Crystal record: Na2N2C2SO (Pm)

Na2N2C2SO was modelled from AgNCO (P21/m) by replacing 50% of the O by S in an ordered pattern, then replacing Ag by Na.

Our DFT code relaxed the cell in rVV10, with our DFT code's soft PAW datasets, plane waves to 420 eV, Gaussian smearing of 0.02 eV. That geometry also served for the hybrid DD-r2SCANH (our DFT code).

Computing times, on virtual CPUs of a shared Intel Xeon server
Method | k-points | One run
rVV10 (our DFT code) | 7×4×5 | 66 s on 1 CPU
r2SCAN+D3(BJ) (our DFT code) | 7×4×5 | 48 s on 1 CPU
DD-r2SCANH (our DFT code) | 4×2×3 | 2.4 min on 1 CPU
One run is the wall time to compute the 8-atom cell from scratch, at fixed geometry with those k-points, plus any analysis of its bands, orbitals and charges, which differs between methods. One run of DD-r2SCANH (our DFT code) leaves out the run for its permittivity.

An atom moved by 0.9 Å as the cell relaxed, so its bonds may not be those that it was built with. The cell's proportions changed by 34% as it relaxed. A machine-learned potential finds that this structure, once disturbed, distorts and gains at least 21 meV per atom. The formation energy's elemental references include diamond-cubic C and the S8 molecule. DD-r2SCANH is a dielectric-dependent global hybrid on r2SCAN, whose share of exact exchange is 1/ε∞. By the cell's electronic permittivity in r2SCAN, 1/ε∞ is 40.5%. The geometry comes from the rVV10 functional, which tends to make lattice constants too large, by up to about 3%.

The crystal is monoclinic (Pm). Its primitive cell in extended XYZ format, in Å:
8
Lattice="3.754 0 -0.4576 0 6.723 0 -0.737 0 5.4185" pbc="T T T"
C 0.473 5.042 2.703
C 2.374 1.681 2.106
N -0.025 5.042 1.631
N 2.749 1.681 3.232
S 1.159 5.042 4.198
O 2.006 1.681 0.917
Na 0.158 3.2 0.047
Na 0.158 0.161 0.047

Property | Method and value
Band gap (eV) | rVV10 gives 3.49, DD-r2SCANH gives 6.98
Formation energy (eV/atom) | rVV10 gives −0.724
Volume per atom (Å³) | rVV10 gives 16.81
Harmonic-mean electron mass (m_e) | rVV10 gives 0.757

In rVV10 the gap is indirect; the valence edge is mainly S p and N p. Local-orbital rev-vdW-DF2 in the program CP2K has no result, as its relaxation didn't settle in 14 steps. The hybrid HSE06+D3(BJ) in our DFT code has no result, as it relaxes the parent to another structure.

At 0 K, rVV10 finds it unstable against strain.